Relaxed structures: MnB

Biaxial strain was applied to MnB in the (100) plane. Positive strain is tensile. The atoms and the rest of the lattice relaxed, so that the only stress is the imposed one.

MnB (Pnma), -2% biaxial strain in the (100) plane, spin-polarized, relaxed in r2SCAN:
{"group": "Pnma", "cell": {"a": 5.574, "b": 2.898, "c": 4.025}, "sites": [["B", "4c", 0.0342, 0.25, 0.618], ["Mn", "4c", 0.176, 0.25, 0.1209]]}

MnB (Pnma), -2% biaxial strain in the (100) plane, spin-polarized, relaxed in PBEsol:
{"group": "Pnma", "cell": {"a": 5.453, "b": 2.902, "c": 3.986}, "sites": [["B", "4c", 0.0344, 0.25, 0.6188], ["Mn", "4c", 0.1782, 0.25, 0.1214]]}

MnB (Pnma), -2% biaxial strain in the (100) plane, spin-polarized, relaxed in HSE06 (doubtful):
{"group": "Pnma", "cell": {"a": 5.886, "b": 2.893, "c": 4.21}, "sites": [["B", "4c", 0.0333, 0.25, 0.6109], ["Mn", "4c", 0.1791, 0.25, 0.1196]]}

MnB (Pnma), -1% biaxial strain in the (100) plane, spin-polarized, relaxed in r2SCAN:
{"group": "Pnma", "cell": {"a": 5.527, "b": 2.927, "c": 4.066}, "sites": [["B", "4c", 0.0341, 0.25, 0.617], ["Mn", "4c", 0.1754, 0.25, 0.1217]]}

MnB (Pnma), -1% biaxial strain in the (100) plane, spin-polarized, relaxed in PBEsol:
{"group": "Pnma", "cell": {"a": 5.404, "b": 2.932, "c": 4.026}, "sites": [["B", "4c", 0.0343, 0.25, 0.6178], ["Mn", "4c", 0.177, 0.25, 0.1224]]}

MnB (Pnma), -1% biaxial strain in the (100) plane, spin-polarized, relaxed in HSE06 (doubtful):
{"group": "Pnma", "cell": {"a": 5.879, "b": 2.922, "c": 4.253}, "sites": [["B", "4c", 0.0329, 0.25, 0.6083], ["Mn", "4c", 0.1795, 0.25, 0.1201]]}

MnB (Pnma), +1% biaxial strain in the (100) plane, spin-polarized, relaxed in r2SCAN:
{"group": "Pnma", "cell": {"a": 5.439, "b": 2.986, "c": 4.148}, "sites": [["B", "4c", 0.0339, 0.25, 0.6151], ["Mn", "4c", 0.1742, 0.25, 0.1233]]}

MnB (Pnma), +1% biaxial strain in the (100) plane, spin-polarized, relaxed in PBEsol:
{"group": "Pnma", "cell": {"a": 5.32, "b": 2.991, "c": 4.108}, "sites": [["B", "4c", 0.0342, 0.25, 0.6159], ["Mn", "4c", 0.175, 0.25, 0.1243]]}

MnB (Pnma), +1% biaxial strain in the (100) plane, spin-polarized, relaxed in HSE06 (doubtful):
{"group": "Pnma", "cell": {"a": 5.848, "b": 2.981, "c": 4.338}, "sites": [["B", "4c", 0.032, 0.25, 0.604], ["Mn", "4c", 0.1796, 0.25, 0.1224]]}

MnB (Pnma), +2% biaxial strain in the (100) plane, spin-polarized, relaxed in r2SCAN:
{"group": "Pnma", "cell": {"a": 5.397, "b": 3.016, "c": 4.189}, "sites": [["B", "4c", 0.0338, 0.25, 0.6141], ["Mn", "4c", 0.1735, 0.25, 0.1241]]}

MnB (Pnma), +2% biaxial strain in the (100) plane, spin-polarized, relaxed in PBEsol:
{"group": "Pnma", "cell": {"a": 5.284, "b": 3.021, "c": 4.148}, "sites": [["B", "4c", 0.0342, 0.25, 0.615], ["Mn", "4c", 0.1741, 0.25, 0.1252]]}

MnB (Pnma), +2% biaxial strain in the (100) plane, spin-polarized, relaxed in HSE06 (doubtful):
{"group": "Pnma", "cell": {"a": 5.83, "b": 3.011, "c": 4.381}, "sites": [["B", "4c", 0.0317, 0.25, 0.6019], ["Mn", "4c", 0.1795, 0.25, 0.1239]]}

MnB (Pnma), +2% biaxial strain in the (100) plane, other dimensions held, spin-polarized, relaxed in r2SCAN:
{"group": "Pnma", "cell": {"a": 5.483, "b": 3.016, "c": 4.189}, "sites": [["B", "4c", 0.0335, 0.25, 0.6142], ["Mn", "4c", 0.1742, 0.25, 0.1236]]}

MnB (Pnma), +2% biaxial strain in the (100) plane, other dimensions held, spin-polarized, relaxed in PBEsol:
{"group": "Pnma", "cell": {"a": 5.36, "b": 3.021, "c": 4.148}, "sites": [["B", "4c", 0.0338, 0.25, 0.6151], ["Mn", "4c", 0.1748, 0.25, 0.1248]]}

MnB (Pnma), +2% biaxial strain in the (100) plane, other dimensions held, spin-polarized, relaxed in HSE06 (doubtful):
{"group": "Pnma", "cell": {"a": 5.869, "b": 3.011, "c": 4.381}, "sites": [["B", "4c", 0.0316, 0.25, 0.6018], ["Mn", "4c", 0.1797, 0.25, 0.1236]]}
